Relaxed structures: Ga5P4Sb

In Ga5P4Sb, every Ga atom was replaced by Al or In. Each began in the structure of Ga5P4Sb, and the atoms and the lattice relaxed within its symmetry.

Ga5P4Sb (Cm), relaxed in r2SCAN+D3(BJ):
{"group": "Cm", "cell": {"a": 13.022, "b": 3.932, "c": 9.626, "beta": 119.51}, "sites": [["Ga", "2a", 0.1154, 0.5, 0.427], ["Ga", "2a", 0.2033, 0, 0.8053], ["Ga", "2a", 0.2833, 0.5, 0.1963], ["Ga", "2a", 0.4031, 0, 0.5958], ["Ga", "2a", 0.4953, 0.5, 0.9766], ["P", "2a", 0.1052, 0.5, 0.6633], ["P", "2a", 0.1949, 0, 0.0456], ["P", "2a", 0.3044, 0.5, 0.4542], ["P", "2a", 0.3963, 0, 0.8368], ["Sb", "2a", 0.4988, 0.5, 0.2491]]}

Al5P4Sb (Cm), relaxed in r2SCAN+D3(BJ):
{"group": "Cm", "cell": {"a": 13.094, "b": 3.953, "c": 9.68, "beta": 119.56}, "sites": [["Al", "2a", 0.1161, 0.5, 0.4277], ["Al", "2a", 0.2032, 0, 0.8052], ["Al", "2a", 0.2825, 0.5, 0.196], ["Al", "2a", 0.4033, 0, 0.5963], ["Al", "2a", 0.4952, 0.5, 0.9758], ["P", "2a", 0.1053, 0.5, 0.6642], ["P", "2a", 0.1949, 0, 0.0453], ["P", "2a", 0.3054, 0.5, 0.4549], ["P", "2a", 0.3959, 0, 0.8365], ["Sb", "2a", 0.4982, 0.5, 0.2482]]}

Al5P4Sb (Cm), held on the lattice of Ga5P4Sb, relaxed in HSE06:
{"group": "Cm", "cell": {"a": 13.112, "b": 3.955, "c": 9.694, "beta": 119.47}, "sites": [["Al", "2a", 0.1159, 0.5, 0.4276], ["Al", "2a", 0.2033, 0, 0.8052], ["Al", "2a", 0.2826, 0.5, 0.196], ["Al", "2a", 0.4032, 0, 0.5962], ["Al", "2a", 0.4954, 0.5, 0.976], ["P", "2a", 0.1052, 0.5, 0.6641], ["P", "2a", 0.1949, 0, 0.0453], ["P", "2a", 0.3053, 0.5, 0.4548], ["P", "2a", 0.396, 0, 0.8365], ["Sb", "2a", 0.4982, 0.5, 0.2483]]}

Al5P4Sb (Cm), held on the lattice of Ga5P4Sb, relaxed in PBEsol:
{"group": "Cm", "cell": {"a": 13.043, "b": 3.94, "c": 9.643, "beta": 119.51}, "sites": [["Al", "2a", 0.1162, 0.5, 0.4284], ["Al", "2a", 0.2035, 0, 0.8056], ["Al", "2a", 0.282, 0.5, 0.1959], ["Al", "2a", 0.4033, 0, 0.5957], ["Al", "2a", 0.495, 0.5, 0.9751], ["P", "2a", 0.1055, 0.5, 0.6651], ["P", "2a", 0.195, 0, 0.0455], ["P", "2a", 0.3056, 0.5, 0.455], ["P", "2a", 0.3957, 0, 0.8359], ["Sb", "2a", 0.498, 0.5, 0.2479]]}

Al5P4Sb (Cm), held on the lattice of Ga5P4Sb, relaxed in r2SCAN:
{"group": "Cm", "cell": {"a": 13.083, "b": 3.95, "c": 9.671, "beta": 119.51}, "sites": [["Al", "2a", 0.1161, 0.5, 0.4277], ["Al", "2a", 0.2032, 0, 0.8052], ["Al", "2a", 0.2825, 0.5, 0.1959], ["Al", "2a", 0.4033, 0, 0.5962], ["Al", "2a", 0.4952, 0.5, 0.9757], ["P", "2a", 0.1053, 0.5, 0.6642], ["P", "2a", 0.1949, 0, 0.0454], ["P", "2a", 0.3054, 0.5, 0.4549], ["P", "2a", 0.3959, 0, 0.8365], ["Sb", "2a", 0.4982, 0.5, 0.2482]]}

Al5P4Sb (Cm), held on the lattice of Ga5P4Sb, relaxed in r2SCAN+D3(BJ):
{"group": "Cm", "cell": {"a": 13.022, "b": 3.932, "c": 9.626, "beta": 119.51}, "sites": [["Al", "2a", 0.1162, 0.5, 0.428], ["Al", "2a", 0.2033, 0, 0.8054], ["Al", "2a", 0.2823, 0.5, 0.1959], ["Al", "2a", 0.4033, 0, 0.5961], ["Al", "2a", 0.4951, 0.5, 0.9755], ["P", "2a", 0.1053, 0.5, 0.6645], ["P", "2a", 0.1949, 0, 0.0454], ["P", "2a", 0.3055, 0.5, 0.4549], ["P", "2a", 0.3958, 0, 0.8363], ["Sb", "2a", 0.4981, 0.5, 0.248]]}
